Relaxed structures: Nb5Mo4Co

In Nb5Mo4Co, every Mo atom was replaced by Ta or W. Each began in the structure of Nb5Mo4Co, and the atoms and the lattice relaxed within its symmetry.

Nb5Mo4Co (P4/mmm), relaxed in PBEsol (VASP):
{"group": "P4/mmm", "cell": {"a": 3.181, "c": 15.643}, "sites": [["Co", "1d", 0.5, 0.5, 0.5], ["Mo", "2h", 0.5, 0.5, 0.102], ["Mo", "2h", 0.5, 0.5, 0.3075], ["Nb", "1a", 0, 0, 0], ["Nb", "2g", 0, 0, 0.2052], ["Nb", "2g", 0, 0, 0.4064]]}

Nb5W4Co (P4/mmm), relaxed in PBEsol (VASP):
{"group": "P4/mmm", "cell": {"a": 3.19, "c": 15.716}, "sites": [["Co", "1d", 0.5, 0.5, 0.5], ["Nb", "1a", 0, 0, 0], ["Nb", "2g", 0, 0, 0.2054], ["Nb", "2g", 0, 0, 0.4072], ["W", "2h", 0.5, 0.5, 0.102], ["W", "2h", 0.5, 0.5, 0.3076]]}

Nb5Ta4Co (P4/mmm), held on the lattice of Nb5Mo4Co, relaxed in r2SCAN (VASP):
{"group": "P4/mmm", "cell": {"a": 3.206, "c": 15.774}, "sites": [["Co", "1d", 0.5, 0.5, 0.5], ["Nb", "1a", 0, 0, 0], ["Nb", "2g", 0, 0, 0.2085], ["Nb", "2g", 0, 0, 0.4119], ["Ta", "2h", 0.5, 0.5, 0.1033], ["Ta", "2h", 0.5, 0.5, 0.3091]]}

Nb5Ta4Co (P4/mmm), held on the lattice of Nb5Mo4Co, relaxed in PBEsol (VASP):
{"group": "P4/mmm", "cell": {"a": 3.181, "c": 15.643}, "sites": [["Co", "1d", 0.5, 0.5, 0.5], ["Nb", "1a", 0, 0, 0], ["Nb", "2g", 0, 0, 0.2082], ["Nb", "2g", 0, 0, 0.4117], ["Ta", "2h", 0.5, 0.5, 0.103], ["Ta", "2h", 0.5, 0.5, 0.3088]]}
